Crystal record: Y2Al5BN8 (P3m1)

This crystal was built from In2Al5BN8 (P3m1; itself made from AlN by substitution) by replacing In by Sc, then replacing Sc by Y.

Structure relaxed by PBE in the program VASP. Relaxed separately: the machine-learned potential SevenNet-0.

Computing times, on virtual CPUs of a shared server
Method | k-points | One run
PBE (VASP) | 10×10×1 | 2.5 min on 1 CPU
SevenNet-0 | n/a | under 1 s on 1 CPU
One run is the wall time to compute the 16-atom cell from scratch, at fixed geometry with those k-points, plus any analysis of its bands, orbitals and charges, which differs between methods.

A machine-learned potential finds that this structure, once disturbed, distorts and gains at least 159 meV per atom.

Property | PBE | SevenNet-0
Band gap (eV) | 1.56 | n/a
Formation energy (eV/atom) | −1.066 | −1.104
Volume per atom (Å³) | 11.82 | 11.91
Harmonic-mean electron mass (m_e) | 0.336 | n/a
Harmonic-mean hole mass (m_e) | 0.91 | n/a

In PBE the gap is indirect; the valence edge is mainly N p.

At 0 K, SevenNet-0 finds it unstable, with imaginary vibration at the zone centre (down to 143i cm⁻¹).

The crystal is trigonal, P3m1 (No. 156), with a = 3.235 Å, c = 20.857 Å. Its sites are B 1b (1/3, 2/3, 0.1445); N 1b (1/3, 2/3, 0.2155), 1a (0, 0, 0.1223), 1b (1/3, 2/3, 0.4467), 1a (0, 0, 0.3293), 1b (1/3, 2/3, 0.7271), 1a (0, 0, 0.6076), 1b (1/3, 2/3, 0.9621), 1a (0, 0, 0.8451); Al 1a (0, 0, 0.2373), 1b (1/3, 2/3, 0.3562), 1b (1/3, 2/3, 0.6357), 1a (0, 0, 0.7536), 1b (1/3, 2/3, 0.8716); Y 1a (0, 0, 0.4949), 1a (0, 0, 0.0105). Y has 4 N at 2.12 to 2.35 Å; Al has 4 N at 1.89 to 1.96 Å; B has 4 N at 1.48 to 1.92 Å.